Relaxed structures: TiPtGe

Hydrostatic pressure was applied to TiPtGe. The atoms and the lattice relaxed at each pressure.

TiPtGe (F-43m), relaxed in r2SCAN-L (VASP):
{"group": "F-43m", "cell": {"a": 5.971}, "sites": [["Ge", "4b", 0, 0, 0.5], ["Pt", "4c", 0.25, 0.25, 0.25], ["Ti", "4a", 0, 0, 0]]}

TiPtGe (F-43m), at 3 GPa, relaxed in r2SCAN (VASP):
{"group": "F-43m", "cell": {"a": 5.916}, "sites": [["Ge", "4b", 0, 0, 0.5], ["Pt", "4c", 0.25, 0.25, 0.25], ["Ti", "4a", 0, 0, 0]]}

TiPtGe (F-43m), at 3 GPa, relaxed in LDA (GPAW):
{"group": "F-43m", "cell": {"a": 5.84}, "sites": [["Ge", "4b", 0, 0, 0.5], ["Pt", "4c", 0.25, 0.25, 0.25], ["Ti", "4a", 0, 0, 0]]}

TiPtGe (F-43m), at 3 GPa, relaxed in r2SCAN-L (VASP):
{"group": "F-43m", "cell": {"a": 5.935}, "sites": [["Ge", "4b", 0, 0, 0.5], ["Pt", "4c", 0.25, 0.25, 0.25], ["Ti", "4a", 0, 0, 0]]}

TiPtGe (F-43m), at 3 GPa, relaxed in MS2 (GPAW):
{"group": "F-43m", "cell": {"a": 5.89}, "sites": [["Ge", "4b", 0, 0, 0.5], ["Pt", "4c", 0.25, 0.25, 0.25], ["Ti", "4a", 0, 0, 0]]}

TiPtGe (F-43m), at 6 GPa, relaxed in r2SCAN (VASP):
{"group": "F-43m", "cell": {"a": 5.885}, "sites": [["Ge", "4b", 0, 0, 0.5], ["Pt", "4c", 0.25, 0.25, 0.25], ["Ti", "4a", 0, 0, 0]]}

TiPtGe (F-43m), at 6 GPa, relaxed in LDA (GPAW):
{"group": "F-43m", "cell": {"a": 5.811}, "sites": [["Ge", "4b", 0, 0, 0.5], ["Pt", "4c", 0.25, 0.25, 0.25], ["Ti", "4a", 0, 0, 0]]}

TiPtGe (F-43m), at 6 GPa, relaxed in r2SCAN-L (VASP):
{"group": "F-43m", "cell": {"a": 5.903}, "sites": [["Ge", "4b", 0, 0, 0.5], ["Pt", "4c", 0.25, 0.25, 0.25], ["Ti", "4a", 0, 0, 0]]}

TiPtGe (F-43m), at 6 GPa, relaxed in MS2 (GPAW):
{"group": "F-43m", "cell": {"a": 5.86}, "sites": [["Ge", "4b", 0, 0, 0.5], ["Pt", "4c", 0.25, 0.25, 0.25], ["Ti", "4a", 0, 0, 0]]}

TiPtGe (F-43m), at 12 GPa, relaxed in r2SCAN (VASP):
{"group": "F-43m", "cell": {"a": 5.828}, "sites": [["Ge", "4b", 0, 0, 0.5], ["Pt", "4c", 0.25, 0.25, 0.25], ["Ti", "4a", 0, 0, 0]]}

TiPtGe (F-43m), at 12 GPa, relaxed in LDA (GPAW):
{"group": "F-43m", "cell": {"a": 5.758}, "sites": [["Ge", "4b", 0, 0, 0.5], ["Pt", "4c", 0.25, 0.25, 0.25], ["Ti", "4a", 0, 0, 0]]}

TiPtGe (F-43m), at 12 GPa, relaxed in r2SCAN-L (VASP):
{"group": "F-43m", "cell": {"a": 5.844}, "sites": [["Ge", "4b", 0, 0, 0.5], ["Pt", "4c", 0.25, 0.25, 0.25], ["Ti", "4a", 0, 0, 0]]}

TiPtGe (F-43m), at 12 GPa, relaxed in MS2 (GPAW):
{"group": "F-43m", "cell": {"a": 5.804}, "sites": [["Ge", "4b", 0, 0, 0.5], ["Pt", "4c", 0.25, 0.25, 0.25], ["Ti", "4a", 0, 0, 0]]}
